Relaxed structures: Mg6Bi2N

In Mg6Bi2N, a fraction x of the Bi atoms was replaced by Sb. Every composition used one cell of 9 atoms with 2 of these sites, and the atoms and the lattice relaxed.

Mg6Bi2N (Fm-3m), relaxed in PBEsol (Quantum ESPRESSO):
{"group": "Fm-3m", "cell": {"a": 9.011}, "sites": [["Bi", "8c", 0.25, 0.25, 0.25], ["Mg", "24e", 0, 0, 0.2427], ["N", "4a", 0, 0, 0]]}

Mg6Bi2N (Fm-3m), relaxed in LAK (VASP):
{"group": "Fm-3m", "cell": {"a": 9.085}, "sites": [["Bi", "8c", 0.25, 0.25, 0.25], ["Mg", "24e", 0, 0, 0.242], ["N", "4a", 0, 0, 0]]}

Mg6Bi2N (Fm-3m), relaxed in r2SCAN-L (VASP):
{"group": "Fm-3m", "cell": {"a": 8.981}, "sites": [["Bi", "8c", 0.25, 0.25, 0.25], ["Mg", "24e", 0, 0, 0.2429], ["N", "4a", 0, 0, 0]]}

Mg6Bi2N (Fm-3m), relaxed in HSE06 (VASP):
{"group": "Fm-3m", "cell": {"a": 9.02}, "sites": [["Bi", "8c", 0.25, 0.25, 0.25], ["Mg", "24e", 0, 0, 0.2417], ["N", "4a", 0, 0, 0]]}

Mg6Bi2N (Fm-3m), relaxed in LDA (SIESTA):
{"group": "Fm-3m", "cell": {"a": 8.953}, "sites": [["Bi", "8c", 0.25, 0.25, 0.25], ["Mg", "24e", 0, 0, 0.2434], ["N", "4a", 0, 0, 0]]}

Mg6BiSbN (F-43m), relaxed in PBEsol (Quantum ESPRESSO):
{"group": "F-43m", "cell": {"a": 8.932}, "sites": [["Bi", "4c", 0.25, 0.25, 0.25], ["Mg", "24f", 0, 0, 0.2434], ["N", "4a", 0, 0, 0], ["Sb", "4d", 0.25, 0.25, 0.75]]}

Mg6BiSbN (F-43m), relaxed in LAK (VASP):
{"group": "F-43m", "cell": {"a": 8.983}, "sites": [["Bi", "4c", 0.25, 0.25, 0.25], ["Mg", "24f", 0, 0, 0.2428], ["N", "4a", 0, 0, 0], ["Sb", "4d", 0.25, 0.25, 0.75]]}

Mg6BiSbN (F-43m), relaxed in r2SCAN-L (VASP):
{"group": "F-43m", "cell": {"a": 8.901}, "sites": [["Bi", "4c", 0.25, 0.25, 0.25], ["Mg", "24f", 0, 0, 0.2434], ["N", "4a", 0, 0, 0], ["Sb", "4d", 0.25, 0.25, 0.75]]}

Mg6BiSbN (F-43m), relaxed in HSE06 (VASP):
{"group": "F-43m", "cell": {"a": 8.945}, "sites": [["Bi", "4c", 0.25, 0.25, 0.25], ["Mg", "24f", 0, 0, 0.2422], ["N", "4a", 0, 0, 0], ["Sb", "4d", 0.25, 0.25, 0.75]]}

Mg6BiSbN (F-43m), relaxed in LDA (SIESTA):
{"group": "F-43m", "cell": {"a": 8.882}, "sites": [["Bi", "4c", 0.25, 0.25, 0.25], ["Mg", "24f", 0, 0, 0.2441], ["N", "4a", 0, 0, 0], ["Sb", "4d", 0.25, 0.25, 0.75]]}

Mg6Sb2N (Fm-3m), relaxed in PBEsol (Quantum ESPRESSO):
{"group": "Fm-3m", "cell": {"a": 8.848}, "sites": [["Mg", "24e", 0, 0, 0.244], ["N", "4a", 0, 0, 0], ["Sb", "8c", 0.25, 0.25, 0.25]]}

Mg6Sb2N (Fm-3m), relaxed in LAK (VASP):
{"group": "Fm-3m", "cell": {"a": 8.876}, "sites": [["Mg", "24e", 0, 0, 0.2434], ["N", "4a", 0, 0, 0], ["Sb", "8c", 0.25, 0.25, 0.25]]}

Mg6Sb2N (Fm-3m), relaxed in r2SCAN-L (VASP):
{"group": "Fm-3m", "cell": {"a": 8.817}, "sites": [["Mg", "24e", 0, 0, 0.2437], ["N", "4a", 0, 0, 0], ["Sb", "8c", 0.25, 0.25, 0.25]]}

Mg6Sb2N (Fm-3m), relaxed in HSE06 (VASP):
{"group": "Fm-3m", "cell": {"a": 8.865}, "sites": [["Mg", "24e", 0, 0, 0.2428], ["N", "4a", 0, 0, 0], ["Sb", "8c", 0.25, 0.25, 0.25]]}

Mg6Sb2N (Fm-3m), relaxed in LDA (SIESTA):
{"group": "Fm-3m", "cell": {"a": 8.806}, "sites": [["Mg", "24e", 0, 0, 0.2446], ["N", "4a", 0, 0, 0], ["Sb", "8c", 0.25, 0.25, 0.25]]}
